Relaxed structures: Sn3Ge3Pb2

In Sn3Ge3Pb2, a fraction x of the Ge atoms was replaced by C. Every composition used one cell of 8 atoms with 3 of these sites, and the atoms and the lattice relaxed.

Sn3Ge3Pb2 (R3m), relaxed in PBEsol (our DFT code):
{"group": "R3m", "cell": {"a": 4.471, "c": 43.979}, "sites": [["Ge", "3a", 0, 0, 0.1866], ["Ge", "3a", 0, 0, 0.6914], ["Ge", "3a", 0, 0, 0.7471], ["Pb", "3a", 0, 0, 0.0037], ["Pb", "3a", 0, 0, 0.435], ["Sn", "3a", 0, 0, 0.247], ["Sn", "3a", 0, 0, 0.5014], ["Sn", "3a", 0, 0, 0.9377]]}

Sn3Ge3Pb2 (R3m), relaxed in rev-vdW-DF2 (VASP):
{"group": "R3m", "cell": {"a": 4.531, "c": 44.592}, "sites": [["Ge", "3a", 0, 0, 0.1868], ["Ge", "3a", 0, 0, 0.6914], ["Ge", "3a", 0, 0, 0.7471], ["Pb", "3a", 0, 0, 0.0033], ["Pb", "3a", 0, 0, 0.4352], ["Sn", "3a", 0, 0, 0.2472], ["Sn", "3a", 0, 0, 0.5015], ["Sn", "3a", 0, 0, 0.9375]]}

Sn3Ge3Pb2 (R3m), relaxed in LDA (CP2K):
{"group": "R3m", "cell": {"a": 4.38, "c": 42.903}, "sites": [["Ge", "3a", 0, 0, 0.2526], ["Ge", "3a", 0, 0, 0.309], ["Ge", "3a", 0, 0, 0.8133], ["Pb", "3a", 0, 0, 0.5652], ["Pb", "3a", 0, 0, 0.9962], ["Sn", "3a", 0, 0, 0.0621], ["Sn", "3a", 0, 0, 0.4991], ["Sn", "3a", 0, 0, 0.7524]]}

Sn3Ge2CPb2 (R3m), relaxed in rev-vdW-DF2 (VASP):
{"group": "R3m", "cell": {"a": 4.335, "c": 43.889}, "sites": [["C", "3a", 0, 0, 0.3072], ["Ge", "3a", 0, 0, 0.2626], ["Ge", "3a", 0, 0, 0.8131], ["Pb", "3a", 0, 0, 0.5685], ["Pb", "3a", 0, 0, 0.9883], ["Sn", "3a", 0, 0, 0.0569], ["Sn", "3a", 0, 0, 0.5012], ["Sn", "3a", 0, 0, 0.7521]]}

Sn3Ge2CPb2 (R3m), relaxed in r2SCAN (our DFT code):
{"group": "R3m", "cell": {"a": 4.312, "c": 43.235}, "sites": [["C", "3a", 0, 0, 0.3067], ["Ge", "3a", 0, 0, 0.262], ["Ge", "3a", 0, 0, 0.8134], ["Pb", "3a", 0, 0, 0.5689], ["Pb", "3a", 0, 0, 0.9884], ["Sn", "3a", 0, 0, 0.0573], ["Sn", "3a", 0, 0, 0.5012], ["Sn", "3a", 0, 0, 0.7521]]}

Sn3Ge2CPb2 (R3m), relaxed in HSE06 (our DFT code):
{"group": "R3m", "cell": {"a": 4.309, "c": 42.979}, "sites": [["C", "3a", 0, 0, 0.3072], ["Ge", "3a", 0, 0, 0.2622], ["Ge", "3a", 0, 0, 0.8132], ["Pb", "3a", 0, 0, 0.5688], ["Pb", "3a", 0, 0, 0.9885], ["Sn", "3a", 0, 0, 0.0574], ["Sn", "3a", 0, 0, 0.5011], ["Sn", "3a", 0, 0, 0.7516]]}

Sn3Ge2CPb2 (R3m), relaxed in LDA (CP2K):
{"group": "R3m", "cell": {"a": 4.204, "c": 41.874}, "sites": [["C", "3a", 0, 0, 0.3071], ["Ge", "3a", 0, 0, 0.2612], ["Ge", "3a", 0, 0, 0.8135], ["Pb", "3a", 0, 0, 0.5693], ["Pb", "3a", 0, 0, 0.9887], ["Sn", "3a", 0, 0, 0.057], ["Sn", "3a", 0, 0, 0.5018], ["Sn", "3a", 0, 0, 0.7514]]}

Sn3GeC2Pb2 (R3m), unstable to distortion according to a learned potential, relaxed in r2SCAN (our DFT code):
{"group": "R3m", "cell": {"a": 3.53, "c": 54.26}, "sites": [["C", "3a", 0, 0, 0.1912], ["C", "3a", 0, 0, 0.6904], ["Ge", "3a", 0, 0, 0.7243], ["Pb", "3a", 0, 0, 0.0049], ["Pb", "3a", 0, 0, 0.4533], ["Sn", "3a", 0, 0, 0.2311], ["Sn", "3a", 0, 0, 0.5095], ["Sn", "3a", 0, 0, 0.9452]]}

Sn3GeC2Pb2 (R3m), unstable to distortion according to a learned potential, relaxed in HSE06 (our DFT code):
{"group": "R3m", "cell": {"a": 3.502, "c": 53.822}, "sites": [["C", "3a", 0, 0, 0.189], ["C", "3a", 0, 0, 0.692], ["Ge", "3a", 0, 0, 0.7265], ["Pb", "3a", 0, 0, 0.0068], ["Pb", "3a", 0, 0, 0.4503], ["Sn", "3a", 0, 0, 0.229], ["Sn", "3a", 0, 0, 0.5073], ["Sn", "3a", 0, 0, 0.949]]}

Sn3C3Pb2 (R3m), unstable to distortion according to a learned potential, relaxed in rev-vdW-DF2 (VASP):
{"group": "R3m", "cell": {"a": 3.564, "c": 48.754}, "sites": [["C", "3a", 0, 0, 0.2623], ["C", "3a", 0, 0, 0.2893], ["C", "3a", 0, 0, 0.8198], ["Pb", "3a", 0, 0, 0.5677], ["Pb", "3a", 0, 0, 0.9843], ["Sn", "3a", 0, 0, 0.0515], ["Sn", "3a", 0, 0, 0.5018], ["Sn", "3a", 0, 0, 0.7732]]}

Sn3C3Pb2 (R3m), unstable to distortion according to a learned potential, relaxed in r2SCAN (our DFT code):
{"group": "R3m", "cell": {"a": 3.555, "c": 48.213}, "sites": [["C", "3a", 0, 0, 0.1791], ["C", "3a", 0, 0, 0.7112], ["C", "3a", 0, 0, 0.7386], ["Pb", "3a", 0, 0, 0.0168], ["Pb", "3a", 0, 0, 0.4321], ["Sn", "3a", 0, 0, 0.2262], ["Sn", "3a", 0, 0, 0.4976], ["Sn", "3a", 0, 0, 0.9485]]}

Sn3C3Pb2 (R3m), unstable to distortion according to a learned potential, relaxed in HSE06 (our DFT code):
{"group": "R3m", "cell": {"a": 3.539, "c": 48.412}, "sites": [["C", "3a", 0, 0, 0.2615], ["C", "3a", 0, 0, 0.2888], ["C", "3a", 0, 0, 0.8221], ["Pb", "3a", 0, 0, 0.5683], ["Pb", "3a", 0, 0, 0.9827], ["Sn", "3a", 0, 0, 0.0486], ["Sn", "3a", 0, 0, 0.5029], ["Sn", "3a", 0, 0, 0.7751]]}
